Orthorhombic Mn2V2CrO8 from first principles

The starting structure is that of Mn3V2O8 (Cmce), with the Mn on one of its sites replaced by Cr.

VASP relaxed the atoms and the lattice in PBE+U, with PBE PAW potentials (O, V_pv, Cr_pv, Mn_pv), a 520 eV cutoff, Gaussian smearing of 0.05 eV, U = 3.25 eV on V d, U = 3.7 eV on Cr d, U = 3.9 eV on Mn d and 4×4×3 k-points along the computed cell's own vectors. r2SCAN was run once at that geometry, with no U, from the same starting spins. Its potential for Cr has the 3p shell in the core. The spins are collinear and spin–orbit coupling is left out, so no moment has an orbital part. An atom's moment is the part within a sphere round it, so the atoms' moments needn't add up to the cell's. In a test, such moments on V to Ni lay typically 0.2 to 0.4 μB from measured ordered moments. In a test, a search of spin orders like the one below ended with antiparallel spins for three in four known antiferromagnets, and with parallel ones for seven in eight ferromagnets.

Computing times, on virtual CPUs of a shared server
Method | k-points | Work | Runs | Total CPU time
PBE+U (VASP) | 4×4×3 | 1 cell of 26 atoms, relaxed | 6 | 3.8 h
r2SCAN (VASP) | 4×4×3 | 1 cell of 26 atoms, fixed geometry | 1 | 83 min
A total includes any relaxation, mostly from another method's geometry, and further runs for band edges, spin states, other properties or references, whose cells and meshes can differ.

The PBE+U formation energy is against the pure elements, each relaxed by the same method but with no U on V, Cr or Mn. It includes the fitted corrections of Wang et al. (2021) that the Materials Project uses: −0.687 eV for each O, −1.700 eV for each V, −1.999 eV for each Cr and −1.668 eV for each Mn. In a test on known compounds, such values lay typically 0.05 eV per atom from measured enthalpies, and over 0.18 in one case of ten. It doesn't show whether the crystal is stable against other compounds.

Net spin moment of the 26-atom cell: PBE+U gives 12.00 μB, r2SCAN gives 12.00 μB
Formation energy: PBE+U gives −2.259 eV/atom
Volume: PBE+U gives 12.44 Å³ per atom

In PBE+U the state given has antiparallel spins that don't cancel, and a gap at the computed k-points. Its spins started with sizes of 3 μB on V, 4 μB on Cr and 5 μB on Mn. The crystal was first relaxed from a start with parallel spins, and two other patterns of signs were then tried at that geometry. The lower lay 9 meV per atom of Cr, Mn or V below the first state, so it was relaxed in its turn and is the one given. The first had parallel spins, with a net moment of 28.00 μB for this cell. So small a difference leaves the true order open. The relaxation kept the symmetry of the atoms and their starting spins. Any distortions of under 0.02 Å were then averaged out.

The crystal is orthorhombic (Cmce). Its 26-atom cell in extended XYZ format, in Å:
26
Lattice="3.1869 -5.9809 0 3.1869 5.9809 0 0 0 8.486" pbc="T T T"
O 1.413 -1.379 4.282
O 1.413 1.379 4.204
O 1.774 1.379 0.039
O 1.774 -1.379 8.447
O 4.961 1.379 4.204
O 4.961 -1.379 4.282
O 4.6 -1.379 8.447
O 4.6 1.379 0.039
O 3.187 -0.001 6.293
O 3.187 0.001 2.193
O 3.187 -2.96 6.584
O 3.187 2.96 1.903
O 3.187 -3.021 2.341
O 3.187 -5.979 2.05
O 3.187 5.979 6.436
O 3.187 3.021 6.146
V 3.187 4.544 5.284
V 3.187 -4.544 3.202
V 3.187 1.437 1.041
V 3.187 -1.437 7.445
Cr 3.187 0 4.243
Cr 0 0 0
Mn 1.593 -1.634 2.122
Mn 1.593 1.634 6.365
Mn 4.78 -1.634 2.122
Mn 4.78 1.634 6.365

Spin moments in μB, in the same order of atoms:
PBE+U: 0.02 0.02 0.02 0.02 0.02 0.02 0.02 0.02 0.02 0.02 0.00 0.00 0.00 0.02 0.02 0.00 0.07 0.07 0.07 0.07 −3.64 −3.64 4.58 4.58 4.58 4.58
r2SCAN: 0.04 0.04 0.04 0.04 0.04 0.04 0.04 0.04 0.04 0.04 0.02 0.02 0.02 0.04 0.04 0.02 0.04 0.04 0.04 0.04 −3.53 −3.53 4.46 4.46 4.46 4.46